Crystal record: Na2TlCl3 (Immm)

Na2TlCl3 was modelled from K2TlCl3 (Immm) by replacing K by Na.

Method
We optimised the atoms and lattice with plane-wave r2SCAN in our DFT code, keeping the symmetry. For comparison we relaxed it with the hybrid HSE06 (our DFT code) and PBEsol (our DFT code).

Computing times, on virtual CPUs of a shared Intel Xeon server
Method | k-points | One run
r2SCAN (our DFT code) | 6×6×6 | 83 s on 1 CPU
PBEsol (our DFT code) | 6×6×6 | 54 s on 1 CPU
r2SCAN+SOC (our DFT code) | 6×6×6 | 3.1 min on 1 CPU
RS-DDH (VASP) | 3×3×3 | not given
HSE06 (our DFT code) | 4×4×4 | 2.9 min on 1 CPU
One run is the wall time to compute the 6-atom cell from scratch, at fixed geometry with those k-points, plus any analysis of its bands, orbitals and charges, which differs between methods. One run of RS-DDH (VASP) leaves out the run for its permittivity. Semilocal runs correct the energies, forces and stresses of HSE06 (our DFT code) for a coarse k-mesh, and a single run's time leaves them out.

Spin-orbit coupling is left out of the properties listed below, though the crystal holds Tl. The HSE06 k-mesh is coarse, which can put its gap about 0.05 eV off.

Properties
Band gap (eV): r2SCAN gives 3.63, HSE06 gives 4.22, PBEsol gives 3.16
Formation energy (eV/atom): r2SCAN gives −1.747, HSE06 gives −1.615, PBEsol gives −1.529
Volume per atom (Å³): r2SCAN gives 26.28, HSE06 gives 27.02, PBEsol gives 25.70
Mean static permittivity: PBEsol gives 15.0
Bulk modulus (GPa): HSE06 gives 21, PBEsol gives 24

In r2SCAN the gap is indirect; the valence edge is mainly Cl p and Tl s; the conduction edge is mainly Tl p. The hybrid RS-DDH in the program VASP disagrees on the band gap, giving 5.42 eV.

Stability
At 0 K, r2SCAN finds a vibration that is very soft or unstable, though PBEsol finds no imaginary vibration at the zone centre.

Structure
data_Na2TlCl3
_symmetry_space_group_name_H-M 'Immm'
_symmetry_Int_Tables_number 71
_cell_length_a 4.079
_cell_length_b 6.09
_cell_length_c 12.697
_cell_angle_alpha 90
_cell_angle_beta 90
_cell_angle_gamma 90
loop_
_atom_site_label
_atom_site_fract_x
_atom_site_fract_y
_atom_site_fract_z
Cl1 0 0.5 0
Cl2 0.5 0 0.1898
Na1 0 0 0.3349
Tl1 0 0 0